Relaxed structures: Ca4Cu3Al

One point defect at a time was put into Ca4Cu3Al: Al vacancy; Ca vacancy (next to 7 Cu). The perfect cell has 32 atoms. Its lattice was held, and the atoms relaxed.

Ca4Cu3Al (Pmm2), relaxed in r2SCAN (our DFT code):
{"group": "Pmm2", "cell": {"a": 4.233, "b": 4.343, "c": 10.819}, "sites": [["Al", "1c", 0.5, 0, 0.0932], ["Ca", "1a", 0, 0, 0.3016], ["Ca", "1b", 0, 0.5, 0.0005], ["Ca", "1c", 0.5, 0, 0.7832], ["Ca", "1d", 0.5, 0.5, 0.5071], ["Cu", "1a", 0, 0, 0.5918], ["Cu", "1b", 0, 0.5, 0.6983], ["Cu", "1d", 0.5, 0.5, 0.2032]]}

Ca4Cu3Al (Pmm2), relaxed in r2SCAN+D3(BJ)-ATM (our DFT code):
{"group": "Pmm2", "cell": {"a": 4.196, "b": 4.322, "c": 10.742}, "sites": [["Al", "1d", 0.5, 0.5, 0.0927], ["Ca", "1a", 0, 0, 0.9994], ["Ca", "1b", 0, 0.5, 0.3023], ["Ca", "1c", 0.5, 0, 0.5064], ["Ca", "1d", 0.5, 0.5, 0.7836], ["Cu", "1a", 0, 0, 0.6991], ["Cu", "1b", 0, 0.5, 0.591], ["Cu", "1c", 0.5, 0, 0.2044]]}

Ca4Cu3Al (Pmm2), relaxed in optB88-vdW (CP2K):
{"group": "Pmm2", "cell": {"a": 4.149, "b": 4.349, "c": 10.969}, "sites": [["Al", "1d", 0.5, 0.5, 0.0877], ["Ca", "1a", 0, 0, 0.9981], ["Ca", "1b", 0, 0.5, 0.3011], ["Ca", "1c", 0.5, 0, 0.5083], ["Ca", "1d", 0.5, 0.5, 0.7833], ["Cu", "1a", 0, 0, 0.7066], ["Cu", "1b", 0, 0.5, 0.5851], ["Cu", "1c", 0.5, 0, 0.2087]]}

A neutral Al vacancy in Ca4Cu3Al (Pmm2), 32-atom cell, relaxed in r2SCAN (our DFT code):
{"group": "Fmm2", "cell": {"a": 8.686, "b": 16.931, "c": 21.638}, "sites": [["Al", "4a", 0, 0, 0.8328], ["Al", "8c", 0, 0.2487, 0.8284], ["Ca", "4a", 0, 0, 0.487], ["Ca", "4a", 0, 0, 0.9834], ["Ca", "8b", 0.25, 0.25, 0.1234], ["Ca", "8c", 0, 0.1172, 0.2289], ["Ca", "8c", 0, 0.1244, 0.7245], ["Ca", "8c", 0, 0.2496, 0.9825], ["Ca", "8d", 0.2486, 0, 0.121], ["Ca", "16e", 0.2457, 0.1227, 0.3728], ["Cu", "8b", 0.25, 0.25, 0.2745], ["Cu", "8c", 0, 0.126, 0.0796], ["Cu", "8c", 0, 0.1266, 0.5794], ["Cu", "8d", 0.2329, 0, 0.766], ["Cu", "16e", 0.2495, 0.1257, 0.5254]]}

A neutral Al vacancy in Ca4Cu3Al (Pmm2), 32-atom cell, relaxed in PBEsol (our DFT code):
{"group": "Fmm2", "cell": {"a": 8.575, "b": 16.447, "c": 21.743}, "sites": [["Al", "4a", 0, 0, 0.8332], ["Al", "8c", 0, 0.2444, 0.8303], ["Ca", "4a", 0, 0, 0.4883], ["Ca", "4a", 0, 0, 0.9829], ["Ca", "8b", 0.25, 0.25, 0.1225], ["Ca", "8c", 0, 0.1196, 0.2292], ["Ca", "8c", 0, 0.1241, 0.7239], ["Ca", "8c", 0, 0.2485, 0.9824], ["Ca", "8d", 0.2475, 0, 0.121], ["Ca", "16e", 0.2401, 0.1213, 0.3731], ["Cu", "8b", 0.25, 0.25, 0.2734], ["Cu", "8c", 0, 0.1257, 0.0805], ["Cu", "8c", 0, 0.127, 0.5805], ["Cu", "8d", 0.2361, 0, 0.7661], ["Cu", "16e", 0.2492, 0.1254, 0.5241]]}

A neutral Al vacancy in Ca4Cu3Al (Pmm2), 32-atom cell, relaxed in r2SCAN+D3(BJ)-ATM (our DFT code):
{"group": "Fmm2", "cell": {"a": 8.644, "b": 16.783, "c": 21.484}, "sites": [["Al", "4a", 0, 0, 0.6668], ["Al", "8c", 0, 0.2476, 0.6713], ["Ca", "4a", 0, 0, 0.0133], ["Ca", "4a", 0, 0, 0.5167], ["Ca", "8b", 0.25, 0.25, 0.3762], ["Ca", "8c", 0, 0.1174, 0.2711], ["Ca", "8c", 0, 0.124, 0.7759], ["Ca", "8c", 0, 0.2492, 0.5177], ["Ca", "8d", 0.2484, 0, 0.3789], ["Ca", "16e", 0.2441, 0.1223, 0.1269], ["Cu", "8b", 0.25, 0.25, 0.2261], ["Cu", "8c", 0, 0.1261, 0.4199], ["Cu", "8c", 0, 0.1267, 0.9203], ["Cu", "8d", 0.2343, 0, 0.7339], ["Cu", "16e", 0.2495, 0.1258, 0.9751]]}

A neutral Al vacancy in Ca4Cu3Al (Pmm2), 32-atom cell, relaxed in optB88-vdW (CP2K):
{"group": "Fmm2", "cell": {"a": 8.698, "b": 16.594, "c": 21.939}, "sites": [["Al", "4a", 0, 0, 0.8345], ["Al", "8c", 0, 0.2464, 0.8319], ["Ca", "4a", 0, 0, 0.4879], ["Ca", "4a", 0, 0, 0.9832], ["Ca", "8b", 0.25, 0.25, 0.1225], ["Ca", "8c", 0, 0.1189, 0.2291], ["Ca", "8c", 0, 0.1248, 0.7247], ["Ca", "8c", 0, 0.2489, 0.9823], ["Ca", "8d", 0.2484, 0, 0.121], ["Ca", "16e", 0.2407, 0.1209, 0.3732], ["Cu", "8b", 0.25, 0.25, 0.2717], ["Cu", "8c", 0, 0.1259, 0.0832], ["Cu", "8c", 0, 0.1269, 0.5831], ["Cu", "8d", 0.2363, 0, 0.7646], ["Cu", "16e", 0.2492, 0.1254, 0.5214]]}

A neutral Ca vacancy (next to 7 Cu) in Ca4Cu3Al (Pmm2), 32-atom cell, relaxed in r2SCAN (our DFT code):
{"group": "Fmm2", "cell": {"a": 8.686, "b": 16.931, "c": 21.638}, "sites": [["Al", "8b", 0.25, 0.25, 0.0736], ["Al", "8d", 0.2442, 0, 0.5808], ["Ca", "4a", 0, 0, 0.3705], ["Ca", "8b", 0.25, 0.25, 0.2326], ["Ca", "8c", 0, 0.1256, 0.1264], ["Ca", "8c", 0, 0.1264, 0.6237], ["Ca", "8c", 0, 0.2445, 0.3725], ["Ca", "8d", 0.2374, 0, 0.7385], ["Ca", "16e", 0.2368, 0.1192, 0.9714], ["Cu", "4a", 0, 0, 0.035], ["Cu", "4a", 0, 0, 0.5208], ["Cu", "8c", 0, 0.1239, 0.2746], ["Cu", "8c", 0, 0.1285, 0.7789], ["Cu", "8c", 0, 0.2497, 0.5212], ["Cu", "16e", 0.2476, 0.1302, 0.3285]]}

A neutral Ca vacancy (next to 7 Cu) in Ca4Cu3Al (Pmm2), 32-atom cell, relaxed in PBEsol (our DFT code):
{"group": "Fmm2", "cell": {"a": 8.575, "b": 16.447, "c": 21.743}, "sites": [["Al", "8b", 0.25, 0.25, 0.0757], ["Al", "8d", 0.2436, 0, 0.5813], ["Ca", "4a", 0, 0, 0.3702], ["Ca", "8b", 0.25, 0.25, 0.2333], ["Ca", "8c", 0, 0.1253, 0.1271], ["Ca", "8c", 0, 0.1264, 0.6258], ["Ca", "8c", 0, 0.2454, 0.3713], ["Ca", "8d", 0.2402, 0, 0.7376], ["Ca", "16e", 0.2377, 0.12, 0.9713], ["Cu", "4a", 0, 0, 0.0328], ["Cu", "4a", 0, 0, 0.5195], ["Cu", "8c", 0, 0.1237, 0.2733], ["Cu", "8c", 0, 0.1272, 0.7773], ["Cu", "8c", 0, 0.2483, 0.5196], ["Cu", "16e", 0.2483, 0.1289, 0.3297]]}

A neutral Ca vacancy (next to 7 Cu) in Ca4Cu3Al (Pmm2), 32-atom cell, relaxed in r2SCAN+D3(BJ)-ATM (our DFT code):
{"group": "Fmm2", "cell": {"a": 8.644, "b": 16.783, "c": 21.484}, "sites": [["Al", "8b", 0.25, 0.25, 0.4262], ["Al", "8d", 0.2441, 0, 0.4189], ["Ca", "4a", 0, 0, 0.6292], ["Ca", "8b", 0.25, 0.25, 0.2676], ["Ca", "8c", 0, 0.1256, 0.8732], ["Ca", "8c", 0, 0.1264, 0.3757], ["Ca", "8c", 0, 0.2445, 0.6272], ["Ca", "8d", 0.2377, 0, 0.2618], ["Ca", "16e", 0.236, 0.119, 0.029], ["Cu", "4a", 0, 0, 0.4797], ["Cu", "4a", 0, 0, 0.9657], ["Cu", "8c", 0, 0.1239, 0.7258], ["Cu", "8c", 0, 0.1279, 0.2212], ["Cu", "8c", 0, 0.2493, 0.4794], ["Cu", "16e", 0.2477, 0.1299, 0.6711]]}

A neutral Ca vacancy (next to 7 Cu) in Ca4Cu3Al (Pmm2), 32-atom cell, relaxed in optB88-vdW (CP2K):
{"group": "Fmm2", "cell": {"a": 8.698, "b": 16.594, "c": 21.939}, "sites": [["Al", "8b", 0.25, 0.25, 0.0771], ["Al", "8d", 0.2443, 0, 0.5829], ["Ca", "4a", 0, 0, 0.3701], ["Ca", "8b", 0.25, 0.25, 0.2329], ["Ca", "8c", 0, 0.1255, 0.1273], ["Ca", "8c", 0, 0.1265, 0.6255], ["Ca", "8c", 0, 0.2457, 0.3714], ["Ca", "8d", 0.239, 0, 0.7378], ["Ca", "16e", 0.2384, 0.12, 0.972], ["Cu", "4a", 0, 0, 0.0321], ["Cu", "4a", 0, 0, 0.5182], ["Cu", "8c", 0, 0.1241, 0.2707], ["Cu", "8c", 0, 0.1285, 0.7734], ["Cu", "8c", 0, 0.2492, 0.5183], ["Cu", "16e", 0.2494, 0.1291, 0.3321]]}
